Relaxed structures: Hf5PtZn4

Films of Hf5PtZn4 with (101) faces were cut to different thicknesses. Each has the bulk's composition, and bare surfaces. Indices refer to the conventional cell of the ordered crystal (P4/mmm). On the cubic axes of the simpler crystal in which Zn and Pt aren't told apart, (101) is of the type {510}. The in-plane lattice was held at the bulk's, and all atoms relaxed.

Hf5PtZn4 (P4/mmm), relaxed in PBEsol:
{"group": "P4/mmm", "cell": {"a": 3.294, "c": 16.026}, "sites": [["Hf", "1a", 0, 0, 0], ["Hf", "2g", 0, 0, 0.1994], ["Hf", "2g", 0, 0, 0.3998], ["Pt", "1d", 0.5, 0.5, 0.5], ["Zn", "2h", 0.5, 0.5, 0.0995], ["Zn", "2h", 0.5, 0.5, 0.2975]]}

The (101) surface of Hf5PtZn4 (P4/mmm), 6.5 Å film, relaxed in r2SCAN:
20
Lattice="16.4999 0 0 0 3.3139 0 0 0 18.8111" pbc="T T F"
Zn 0.948 1.657 6.225
Zn 4.127 1.657 6.673
Hf 9.666 0 6.98
Hf 12.605 0 7.428
Hf 15.705 0 7.736
Hf 2.365 0 7.915
Pt 8.04 1.657 8.208
Hf 5.747 0 8.472
Zn 10.81 1.657 8.994
Zn 13.875 1.657 9.276
Zn 0.619 1.657 9.535
Zn 3.684 1.657 9.817
Hf 8.747 0 10.339
Pt 6.455 1.657 10.603
Hf 12.129 0 10.896
Hf 15.289 0 11.076
Hf 1.889 0 11.383
Hf 4.828 0 11.831
Zn 10.367 1.657 12.138
Zn 13.547 1.657 12.587

The (101) surface of Hf5PtZn4 (P4/mmm), 6.5 Å film, relaxed in PBEsol:
20
Lattice="16.3614 0 0 0 3.2944 0 0 0 18.8111" pbc="T T F"
Zn 1.044 1.647 6.182
Zn 4.028 1.647 6.751
Hf 9.621 0 7.012
Hf 12.552 0 7.519
Hf 15.577 0 7.61
Hf 2.265 0 8.003
Pt 7.965 1.647 8.202
Hf 5.682 0 8.492
Zn 10.717 1.647 8.995
Zn 13.952 1.647 9.28
Zn 0.42 1.647 9.531
Zn 3.656 1.647 9.816
Hf 8.69 0 10.319
Pt 6.407 1.647 10.609
Hf 12.108 0 10.808
Hf 15.157 0 11.201
Hf 1.821 0 11.292
Hf 4.752 0 11.799
Zn 10.345 1.647 12.06
Zn 13.329 1.647 12.629

The (101) surface of Hf5PtZn4 (P4/mmm), 9.7 Å film, relaxed in r2SCAN:
30
Lattice="16.4999 0 0 0 3.3139 0 0 0 22.0379" pbc="T T F"
Zn 1.065 1.657 6.319
Hf 9.557 0 6.797
Zn 4.216 1.657 6.916
Hf 12.541 0 7.239
Hf 15.688 0 7.68
Hf 2.387 0 8.084
Pt 7.906 1.657 8.123
Zn 10.834 1.657 8.676
Hf 5.734 0 8.757
Zn 13.825 1.657 9.095
Zn 0.491 1.657 9.521
Hf 8.91 0 10.033
Zn 3.646 1.657 10.015
Hf 12.048 0 10.637
Hf 15.163 0 11.019
Pt 6.913 1.657 11.019
Hf 1.778 0 11.401
Hf 4.916 0 12.005
Zn 10.18 1.657 12.022
Zn 13.335 1.657 12.517
Zn 0 1.657 12.943
Hf 8.092 0 13.281
Zn 2.991 1.657 13.362
Pt 5.92 1.657 13.915
Hf 11.439 0 13.954
Hf 14.637 0 14.358
Hf 1.285 0 14.799
Zn 9.61 1.657 15.122
Hf 4.269 0 15.241
Zn 12.761 1.657 15.719

The (101) surface of Hf5PtZn4 (P4/mmm), 9.7 Å film, relaxed in PBEsol:
30
Lattice="16.3614 0 0 0 3.2944 0 0 0 22.0379" pbc="T T F"
Zn 1.081 1.647 6.334
Hf 9.518 0 6.815
Zn 4.227 1.647 6.953
Hf 12.488 0 7.237
Hf 15.574 0 7.699
Hf 2.381 0 8.113
Pt 7.836 1.647 8.105
Zn 10.782 1.647 8.672
Hf 5.692 0 8.809
Zn 13.715 1.647 9.108
Zn 0.49 1.647 9.531
Hf 8.845 0 10.014
Zn 3.626 1.647 10.036
Hf 11.945 0 10.637
Hf 15.036 0 11.019
Pt 6.855 1.647 11.019
Hf 1.765 0 11.401
Hf 4.864 0 12.024
Zn 10.084 1.647 12.001
Zn 13.219 1.647 12.507
Zn 16.356 1.647 12.93
Hf 8.017 0 13.229
Zn 2.928 1.647 13.366
Hf 11.328 0 13.925
Pt 5.873 1.647 13.933
Hf 14.497 0 14.339
Hf 1.222 0 14.801
Zn 9.482 1.647 15.085
Hf 4.192 0 15.223
Zn 12.629 1.647 15.704

The (101) surface of Hf5PtZn4 (P4/mmm), 12.9 Å film, relaxed in r2SCAN:
40
Lattice="16.4999 0 0 0 3.3139 0 0 0 25.2646" pbc="T T F"
Zn 1.071 1.657 6.453
Hf 9.502 0 6.681
Zn 3.923 1.657 6.806
Hf 12.487 0 7.248
Hf 15.67 0 7.771
Pt 7.862 1.657 7.957
Hf 2.348 0 8.27
Hf 5.622 0 8.505
Zn 10.696 1.657 8.623
Zn 13.765 1.657 9.093
Zn 0.422 1.657 9.678
Hf 8.737 0 9.949
Zn 3.841 1.657 10.154
Hf 11.929 0 10.553
Pt 6.584 1.657 10.599
Hf 15.059 0 11.035
Hf 1.875 0 11.466
Zn 10.064 1.657 11.878
Hf 5.117 0 12.173
Zn 13.188 1.657 12.447
Zn 16.469 1.657 12.818
Hf 8.041 0 13.091
Zn 3.093 1.657 13.387
Hf 11.282 0 13.799
Hf 14.598 0 14.229
Hf 1.228 0 14.712
Pt 6.573 1.657 14.666
Zn 9.316 1.657 15.111
Hf 4.42 0 15.315
Zn 12.735 1.657 15.587
Zn 15.892 1.657 16.172
Zn 2.461 1.657 16.641
Hf 7.536 0 16.76
Hf 10.809 0 16.995
Pt 5.295 1.657 17.308
Hf 13.987 0 17.494
Hf 0.67 0 18.016
Zn 9.234 1.657 18.458
Hf 3.655 0 18.584
Zn 12.086 1.657 18.811

The (101) surface of Hf5PtZn4 (P4/mmm), 12.9 Å film, relaxed in PBEsol:
40
Lattice="16.3614 0 0 0 3.2944 0 0 0 25.2646" pbc="T T F"
Zn 1.082 1.647 6.511
Hf 9.476 0 6.709
Zn 3.92 1.647 6.879
Hf 12.436 0 7.252
Hf 15.544 0 7.82
Pt 7.791 1.647 7.948
Hf 2.337 0 8.345
Hf 5.588 0 8.569
Zn 10.669 1.647 8.624
Zn 13.641 1.647 9.126
Zn 0.411 1.647 9.726
Hf 8.708 0 9.925
Zn 3.859 1.647 10.208
Hf 11.829 0 10.58
Pt 6.618 1.647 10.649
Hf 14.919 0 11.055
Hf 1.885 0 11.476
Zn 9.969 1.647 11.877
Hf 5.091 0 12.218
Zn 13.062 1.647 12.469
Zn 16.346 1.647 12.796
Hf 7.955 0 13.046
Zn 3.078 1.647 13.387
Hf 11.162 0 13.789
Hf 14.489 0 14.209
Pt 6.429 1.647 14.615
Hf 1.218 0 14.684
Zn 9.188 1.647 15.057
Hf 4.338 0 15.339
Zn 12.636 1.647 15.538
Zn 15.767 1.647 16.139
Zn 2.378 1.647 16.641
Hf 7.458 0 16.696
Hf 10.709 0 16.92
Pt 5.255 1.647 17.316
Hf 13.864 0 17.445
Hf 0.611 0 18.013
Zn 9.127 1.647 18.386
Hf 3.571 0 18.555
Zn 11.965 1.647 18.754
